Crystal record: Gd2LaCo2 (R-3)

The starting structure is that of La3Rh2 (R-3), with the La on one of its sites replaced by Gd, and Rh replaced by Co.

VASP relaxed the atoms and the lattice in PBE+U, with PBE PAW potentials (Co, La, Gd), a 520 eV cutoff, Gaussian smearing of 0.1 eV, U = 6 eV on Gd f and 4×4×4 k-points along the computed cell's own vectors. The spins are collinear and spin–orbit coupling is left out, so no moment has an orbital part. An atom's moment is the part within a sphere round it, so the atoms' moments needn't add up to the cell's. In a test, a search of spin orders like the one below ended with antiparallel spins for three in four known antiferromagnets, and with parallel ones for seven in eight ferromagnets.

Computing times, on virtual CPUs of a shared Intel Xeon server
Method | k-points | Work | Runs | Total CPU time
PBE+U (VASP) | 4×4×4 | 1 cell of 15 atoms, relaxed | 6 | 36 h
A total includes any relaxation, mostly from another method's geometry, and further runs for band edges, spin states, other properties or references, whose cells and meshes can differ.

The PBE+U formation energy is against the pure elements, each relaxed by the same method, and has no fitted corrections. In a test on known compounds, such values lay typically 0.05 eV per atom from measured enthalpies, and over 0.18 in one case of ten. It doesn't show whether the crystal is stable against other compounds.

Property | Method and value
Net spin moment of the 15-atom cell | PBE+U gives 43.39 μB
Formation energy | PBE+U gives −0.074 eV/atom
Volume | PBE+U gives 23.32 Å³ per atom

In PBE+U the state given has antiparallel spins that don't cancel, and no gap or one of under 0.1 eV. Its spins started with sizes of 2.5 μB on Co and 7 μB on Gd. The crystal was first relaxed from a start with the spin of Gd opposed to those of the 3d metals, and two other patterns of signs were then tried at that geometry. The first state is the one given. The nearest other had antiparallel spins that cancel, and lay 12 meV per atom of Co or Gd above it. An order that wasn't tried may lie lower. The relaxation kept the symmetry of the atoms and their starting spins. Any distortions of under 0.02 Å were then averaged out.

The crystal is trigonal, R-3 (No. 148, hexagonal axes), with a = 8.733 Å, c = 15.887 Å. These and the sites are of the conventional cell, and the computed one has 15 atoms.

Element | Site | Position | Spin moment in PBE+U (μB)
Co | 18f | 0.3204, 0.0732, 0.1054 | −0.45
La | 3a | 0, 0, 0 | 0.09
La | 6c | 0, 0, 0.2134 | 0.11
Gd | 18f | 0.0749, 0.4338, 0.2593 | 7.03